Relaxed structures: Ag6ZnGa5

One point defect at a time was put into Ag6ZnGa5: Ag-on-Ga antisite (next to 6 Ag and 6 Ga); Ga vacancy (next to 6 Ag, 5 Ga and 1 Zn); Ga-on-Ag antisite (site 2 of 2). The perfect cell has 36 atoms. Its lattice was held, and the atoms relaxed.

Ag6ZnGa5 (C2/m), relaxed in r2SCAN:
{"group": "C2/m", "cell": {"a": 9.209, "b": 8.513, "c": 5.33, "beta": 103.81}, "sites": [["Ag", "4i", 0.2487, 0, 0.7541], ["Ag", "8j", 0.2478, 0.166, 0.2502], ["Ga", "2d", 0, 0.5, 0.5], ["Ga", "4g", 0, 0.3316, 0], ["Ga", "4h", 0, 0.1663, 0.5], ["Zn", "2a", 0, 0, 0]]}

Ag6ZnGa5 (C2/m), relaxed in PBEsol:
{"group": "C2/m", "cell": {"a": 9.028, "b": 8.72, "c": 5.091, "beta": 101.16}, "sites": [["Ag", "4i", 0.2496, 0, 0.7534], ["Ag", "8j", 0.2484, 0.1659, 0.25], ["Ga", "2d", 0, 0.5, 0.5], ["Ga", "4g", 0, 0.3306, 0], ["Ga", "4h", 0, 0.1647, 0.5], ["Zn", "2a", 0, 0, 0]]}

A neutral Ag-on-Ga antisite (next to 6 Ag and 6 Ga) in Ag6ZnGa5 (C2/m), 36-atom cell, relaxed in r2SCAN:
{"group": "C2/m", "cell": {"a": 15.663, "b": 8.513, "c": 9.476, "beta": 105.51}, "sites": [["Ag", "2c", 0, 0, 0.5], ["Ag", "4i", 0.0026, 0.5, 0.7488], ["Ag", "4i", 0.1608, 0, 0.9121], ["Ag", "4i", 0.1689, 0, 0.4145], ["Ag", "8j", 0.0032, 0.1691, 0.2436], ["Ag", "8j", 0.1676, 0.3344, 0.4173], ["Ag", "8j", 0.169, 0.3346, 0.9159], ["Ga", "4g", 0, 0.3374, 0], ["Ga", "4h", 0, 0.3339, 0.5], ["Ga", "4i", 0.1762, 0.5, 0.1721], ["Ga", "8j", 0.1588, 0.1698, 0.6613], ["Ga", "8j", 0.1658, 0.167, 0.1643], ["Zn", "2a", 0, 0, 0], ["Zn", "4i", 0.1695, 0.5, 0.6681]]}

A neutral Ag-on-Ga antisite (next to 6 Ag and 6 Ga) in Ag6ZnGa5 (C2/m), 36-atom cell, relaxed in PBEsol:
{"group": "C2/m", "cell": {"a": 14.859, "b": 8.72, "c": 9.467, "beta": 105.92}, "sites": [["Ag", "2c", 0, 0, 0.5], ["Ag", "4i", 0.0007, 0.5, 0.7482], ["Ag", "4i", 0.1646, 0, 0.9149], ["Ag", "4i", 0.17, 0, 0.413], ["Ag", "8j", 0.0022, 0.1678, 0.244], ["Ag", "8j", 0.1668, 0.3341, 0.4172], ["Ag", "8j", 0.1671, 0.3345, 0.9146], ["Ga", "4g", 0, 0.3344, 0], ["Ga", "4h", 0, 0.3309, 0.5], ["Ga", "4i", 0.1687, 0.5, 0.1677], ["Ga", "8j", 0.1632, 0.1667, 0.6634], ["Ga", "8j", 0.1678, 0.1662, 0.1653], ["Zn", "2a", 0, 0, 0], ["Zn", "4i", 0.1653, 0.5, 0.6658]]}

A neutral Ga vacancy (next to 6 Ag, 5 Ga and 1 Zn) in Ag6ZnGa5 (C2/m), 36-atom cell, relaxed in r2SCAN:
35
Lattice="0 8.5131 0 -5.8679 -4.2565 5.1864 7.9459 0 5.1629" pbc="T T T"
Ga -0.002 2.822 0.034
Zn -0.021 -0.002 0.054
Ga -0.026 5.676 0.055
Ag 1.949 1.413 1.307
Ga 3.957 2.833 2.614
Ga -0.616 7.09 2.557
Ga -0.707 1.439 2.768
Ga -0.712 4.236 2.761
Ag -3.211 -1.408 3.867
Ag 1.323 0 3.914
Ag -3.23 1.426 3.924
Ag 5.984 1.415 3.89
Ag 1.353 2.843 3.884
Ag 5.927 4.255 3.91
Ag 1.392 5.669 3.864
Ag -3.288 4.259 3.952
Ga 3.368 1.419 5.115
Zn 3.362 4.255 5.117
Ga 3.343 7.079 5.137
Zn -1.263 0.013 5.179
Ga -1.263 5.648 5.179
Ag -3.849 0 6.443
Ag 5.36 -0.001 6.423
Ag 0.703 1.426 6.433
Ag 0.762 4.259 6.405
Ag 5.303 5.672 6.444
Ag 0.684 -1.408 6.491
Ag -3.88 2.843 6.473
Ag 5.284 2.844 6.534
Ga -1.82 1.439 7.59
Ga -1.814 4.236 7.596
Ga 2.71 -2.808 7.76
Ga 2.71 -0.013 7.76
Ga 2.71 2.846 7.76
Ag 0.136 2.844 8.986

A neutral Ga vacancy (next to 6 Ag, 5 Ga and 1 Zn) in Ag6ZnGa5 (C2/m), 36-atom cell, relaxed in PBEsol:
35
Lattice="0 8.7198 0 -5.6194 -4.3599 4.8597 7.9192 0 5.1881" pbc="T T T"
Zn -0.006 0 0.022
Ga 0.005 2.894 0.005
Ga -0.006 5.821 0.02
Ag 1.949 1.442 1.288
Ag 1.967 7.278 1.297
Ga -0.562 -1.448 2.487
Ga -0.575 1.49 2.608
Ga -0.572 4.33 2.575
Ag -3.064 -1.446 3.664
Ag -3.058 1.461 3.704
Ag -3.091 4.351 3.702
Ag 1.415 0.007 3.799
Ag 1.44 2.918 3.781
Ag 1.457 5.802 3.791
Ag 5.955 1.445 3.905
Ag 5.922 4.362 3.895
Zn -1.107 0.01 4.969
Ga -1.107 5.772 4.969
Ga 3.412 1.461 5.059
Zn 3.413 4.36 5.056
Ga 3.402 7.254 5.074
Ag -3.629 0.007 6.139
Ag 0.845 1.461 6.235
Ag 0.878 4.351 6.236
Ag 0.851 -1.446 6.275
Ag 5.404 0.002 6.372
Ag 5.372 2.916 6.402
Ag 5.371 5.805 6.362
Ga -1.639 1.49 7.331
Ga -1.641 4.33 7.363
Ga -1.651 -1.448 7.451
Ga 2.853 0 7.563
Ga 2.853 2.907 7.563
Ga 2.853 5.809 7.563
Ag 0.334 2.916 8.724

A neutral Ga-on-Ag antisite (site 2 of 2) in Ag6ZnGa5 (C2/m), 36-atom cell, relaxed in r2SCAN:
36
Lattice="0 8.5131 0 -5.8679 -4.2565 5.1864 7.9459 0 5.1629" pbc="T T T"
Zn -0.001 0.016 0.007
Ga 1.952 1.392 1.288
Ag 1.958 7.124 1.298
Ga -0.596 4.242 2.535
Ga -0.602 7.106 2.537
Ga 3.966 0.009 2.594
Ga 3.955 5.665 2.579
Ga -0.684 1.427 2.717
Ag -3.211 -1.401 3.841
Ag 1.32 -0.006 3.949
Ag -3.234 1.425 3.91
Ag 1.379 2.834 3.898
Ag -3.262 4.267 3.886
Ag 5.923 4.257 3.893
Ag 1.379 5.663 3.863
Ga -1.217 5.696 5.071
Zn -1.289 -0.005 5.224
Ga -5.864 1.43 5.187
Ga 3.343 1.43 5.184
Zn 3.352 4.249 5.156
Ga 3.351 7.075 5.155
Ga -1.303 2.849 5.258
Ag 5.364 0.005 6.434
Ag 0.749 4.262 6.438
Ag 5.313 5.667 6.448
Ag 0.697 -1.413 6.475
Ag -3.862 -0.034 6.451
Ag 0.693 1.421 6.486
Ag 5.315 2.84 6.464
Ga 2.714 -2.826 7.747
Ga -1.89 -1.464 7.723
Ga 2.701 0.016 7.773
Ga 2.697 2.845 7.79
Ag 0.122 -2.845 9.054
Ag 0.114 2.841 9.057
Ga 2.086 -1.439 10.337

A neutral Ga-on-Ag antisite (site 2 of 2) in Ag6ZnGa5 (C2/m), 36-atom cell, relaxed in PBEsol:
36
Lattice="0 8.7198 0 -5.6194 -4.3599 4.8597 7.9192 0 5.1881" pbc="T T T"
Ag 1.964 7.281 1.303
Ga -0.541 -1.422 2.471
Ga -0.555 1.437 2.528
Ga -0.541 4.352 2.465
Ga 3.956 -0.009 2.613
Ga 3.949 2.918 2.591
Ga 3.953 5.785 2.611
Ag -3.064 -1.43 3.643
Ag -3.069 1.453 3.676
Ag -3.088 4.359 3.675
Ag 1.416 -0.011 3.835
Ag 1.437 2.912 3.793
Ag 1.435 5.8 3.777
Ag 5.926 4.362 3.91
Ga -1.102 -2.87 4.932
Zn -1.118 -0.005 4.989
Ga -1.117 2.891 4.992
Ga 3.412 1.476 5.069
Zn 3.406 4.359 5.088
Ga 3.406 7.218 5.089
Ga -3.658 -2.945 6.132
Ag -3.632 -0.004 6.133
Ag 0.874 4.366 6.249
Ag 0.854 -1.447 6.279
Ag 0.847 1.453 6.273
Ag 5.402 0.002 6.351
Ag 5.382 2.91 6.371
Ag 5.384 5.804 6.375
Ga 2.851 0.024 7.557
Ga 2.853 2.923 7.554
Ga 2.852 5.803 7.573
Ag 0.333 2.913 8.749
Ag 0.34 -2.914 8.752
Ga 2.307 -1.462 10.038
Ga 2.301 1.488 10.037
Zn 2.301 4.35 10.035
